Relaxed structures: Ga2O3

In Ga2O3, every Ga atom was replaced by In or Lu. Each began in the structure of Ga2O3, and the atoms and the lattice relaxed within its symmetry.

Ga2O3 (R-3c), relaxed in vdW-DF3-opt2 (Quantum ESPRESSO):
{"group": "R-3c", "cell": {"a": 5.023, "c": 13.484}, "sites": [["Ga", "12c", 0, 0, 0.1436], ["O", "18e", 0, 0.3029, 0.75]]}

In2O3 (R-3c), relaxed in vdW-DF3-opt2 (Quantum ESPRESSO):
{"group": "R-3c", "cell": {"a": 5.553, "c": 14.587}, "sites": [["In", "12c", 0, 0, 0.1419], ["O", "18e", 0, 0.2956, 0.25]]}
